Relaxed structures: La2Cr2CSi2

Films of La2Cr2CSi2 with (100) faces were cut to different thicknesses. Each has the bulk's composition, and bare surfaces. Indices refer to the conventional cell of the ordered crystal (I4/mmm). The in-plane lattice was held at the bulk's, and all atoms relaxed.

The (100) surface of La2Cr2CSi2 (I4/mmm), 4.0 Å film, spin-polarized, relaxed in r2SCAN:
14
Lattice="16.3792 0 0 0 4.0152 0 0 0 14.9869" pbc="T T F"
C 8.19 2.008 6.114
La 5.634 2.008 6.318
La 10.745 2.008 6.318
Cr 8.19 0 6.369
Cr 0 0 6.721
Si 1.678 2.008 6.735
Si 14.701 2.008 6.735
Si 6.512 0 8.252
Si 9.867 0 8.252
Cr 8.19 2.008 8.266
Cr 0 2.008 8.618
La 2.555 0 8.669
La 13.824 0 8.669
C 0 0 8.873

The (100) surface of La2Cr2CSi2 (I4/mmm), 4.0 Å film, spin-polarized, relaxed in PBEsol:
14
Lattice="15.7694 0 0 0 3.9743 0 0 0 14.9869" pbc="T T F"
C 7.885 1.987 5.695
Cr 7.885 0 6.05
La 5.356 1.987 6.339
La 10.413 1.987 6.339
Si 1.224 1.987 6.78
Si 14.546 1.987 6.78
Cr 0 0 7.413
Cr 7.885 1.987 7.574
Si 6.661 0 8.207
Si 9.108 0 8.207
La 2.528 0 8.648
La 13.241 0 8.648
Cr 0 1.987 8.937
C 0 0 9.292

The (100) surface of La2Cr2CSi2 (I4/mmm), 6.0 Å film, spin-polarized, relaxed in r2SCAN (doubtful):
21
Lattice="16.3792 0 0 0 4.0152 0 0 0 16.9739" pbc="T T F"
C 8.19 2.008 6.321
Si 1.413 2.008 6.388
La 5.694 2.008 6.354
La 10.685 2.008 6.354
Si 14.966 2.008 6.388
Cr 0 0 6.576
Cr 8.19 0 6.662
C 0 0 8.487
La 2.646 0 8.487
Si 6.38 0 8.487
Si 9.999 0 8.487
La 13.733 0 8.487
Cr 0 2.008 8.487
Cr 8.19 2.008 8.487
Cr 8.19 0 10.312
Cr 0 0 10.398
Si 1.413 2.008 10.586
La 5.694 2.008 10.619
La 10.685 2.008 10.619
Si 14.966 2.008 10.586
C 8.19 2.008 10.653

The (100) surface of La2Cr2CSi2 (I4/mmm), 6.0 Å film, spin-polarized, relaxed in PBEsol:
21
Lattice="15.7694 0 0 0 3.9743 0 0 0 16.9739" pbc="T T F"
La 5.448 1.987 6.349
La 10.321 1.987 6.349
Si 1.383 1.987 6.447
Si 14.386 1.987 6.447
C 7.885 1.987 6.547
Cr 0 0 6.625
Cr 7.885 0 7.024
C 0 0 8.487
La 2.644 0 8.487
Si 5.999 0 8.487
Si 9.77 0 8.487
La 13.126 0 8.487
Cr 0 1.987 8.487
Cr 7.885 1.987 8.487
Cr 7.885 0 9.95
Cr 0 0 10.349
C 7.885 1.987 10.427
Si 1.383 1.987 10.527
Si 14.386 1.987 10.527
La 5.448 1.987 10.625
La 10.321 1.987 10.625

The (100) surface of La2Cr2CSi2 (I4/mmm), 7.9 Å film, spin-polarized, relaxed in r2SCAN:
28
Lattice="16.3792 0 0 0 4.0152 0 0 0 18.9608" pbc="T T F"
La 5.737 2.008 6.204
C 8.19 2.008 6.176
La 10.642 2.008 6.204
Cr 8.19 0 6.458
Si 1.27 2.008 6.467
Si 15.109 2.008 6.467
Cr 0 0 6.832
Si 6.504 0 8.317
Si 9.875 0 8.317
Cr 8.19 2.008 8.329
La 2.66 0 8.446
La 13.719 0 8.446
C 0 0 8.698
Cr 0 2.008 8.752
Cr 8.19 0 10.208
C 8.19 2.008 10.263
La 5.53 2.008 10.515
La 10.85 2.008 10.515
Cr 0 0 10.632
Si 1.686 2.008 10.644
Si 14.693 2.008 10.644
Cr 8.19 2.008 12.129
Si 6.919 0 12.493
Si 9.46 0 12.493
Cr 0 2.008 12.502
C 0 0 12.785
La 2.453 0 12.757
La 13.927 0 12.757

The (100) surface of La2Cr2CSi2 (I4/mmm), 7.9 Å film, spin-polarized, relaxed in PBEsol:
28
Lattice="15.7694 0 0 0 3.9743 0 0 0 18.9608" pbc="T T F"
La 5.476 1.987 6.227
La 10.293 1.987 6.227
C 7.885 1.987 6.266
Si 1.239 1.987 6.512
Si 14.53 1.987 6.512
Cr 7.885 0 6.572
Cr 0 0 6.899
Si 6.225 0 8.345
Si 9.545 0 8.345
Cr 7.885 1.987 8.332
La 2.597 0 8.471
La 13.172 0 8.471
C 0 0 8.738
Cr 0 1.987 8.811
Cr 7.885 0 10.15
C 7.885 1.987 10.223
La 5.287 1.987 10.49
La 10.482 1.987 10.49
Cr 0 0 10.629
Si 1.66 1.987 10.616
Si 14.109 1.987 10.616
Cr 7.885 1.987 12.062
Si 6.646 0 12.449
Si 9.124 0 12.449
Cr 0 1.987 12.389
C 0 0 12.695
La 2.409 0 12.734
La 13.361 0 12.734

The (100) surface of La2Cr2CSi2 (I4/mmm), 9.9 Å film, spin-polarized, relaxed in r2SCAN:
35
Lattice="16.3792 0 0 0 4.0152 0 0 0 20.9478" pbc="T T F"
Si 1.263 2.008 6.286
La 5.753 2.008 6.33
C 8.19 2.008 6.325
La 10.626 2.008 6.33
Si 15.116 2.008 6.286
Cr 8.19 0 6.6
Cr 0 0 6.662
La 2.656 0 8.284
La 13.723 0 8.284
Si 6.565 0 8.445
Si 9.814 0 8.445
C 0 0 8.515
Cr 8.19 2.008 8.524
Cr 0 2.008 8.598
Cr 0 0 10.474
Cr 8.19 0 10.474
Si 1.697 2.008 10.474
La 5.42 2.008 10.474
C 8.19 2.008 10.474
La 10.959 2.008 10.474
Si 14.682 2.008 10.474
C 0 0 12.432
Cr 0 2.008 12.35
Cr 8.19 2.008 12.424
Si 6.565 0 12.503
Si 9.814 0 12.503
La 2.656 0 12.664
La 13.723 0 12.664
Cr 0 0 14.286
Cr 8.19 0 14.348
La 5.753 2.008 14.618
C 8.19 2.008 14.623
La 10.626 2.008 14.618
Si 1.263 2.008 14.662
Si 15.116 2.008 14.662

The (100) surface of La2Cr2CSi2 (I4/mmm), 9.9 Å film, spin-polarized, relaxed in PBEsol:
35
Lattice="15.7694 0 0 0 3.9743 0 0 0 20.9478" pbc="T T F"
Si 1.24 1.987 6.366
La 5.487 1.987 6.378
C 7.885 1.987 6.421
La 10.282 1.987 6.378
Si 14.53 1.987 6.366
Cr 0 0 6.73
Cr 7.885 0 6.676
La 2.584 0 8.34
La 13.186 0 8.34
Si 6.339 0 8.483
Si 9.43 0 8.483
Cr 7.885 1.987 8.538
C 0 0 8.552
Cr 0 1.987 8.643
Cr 0 0 10.474
Cr 7.885 0 10.474
Si 1.638 1.987 10.474
La 5.26 1.987 10.474
C 7.885 1.987 10.474
La 10.509 1.987 10.474
Si 14.131 1.987 10.474
Cr 0 1.987 12.304
C 0 0 12.396
Cr 7.885 1.987 12.41
Si 6.339 0 12.465
Si 9.43 0 12.465
La 2.584 0 12.608
La 13.186 0 12.608
Cr 0 0 14.218
Cr 7.885 0 14.272
C 7.885 1.987 14.527
Si 1.24 1.987 14.582
La 5.487 1.987 14.57
La 10.282 1.987 14.57
Si 14.53 1.987 14.582
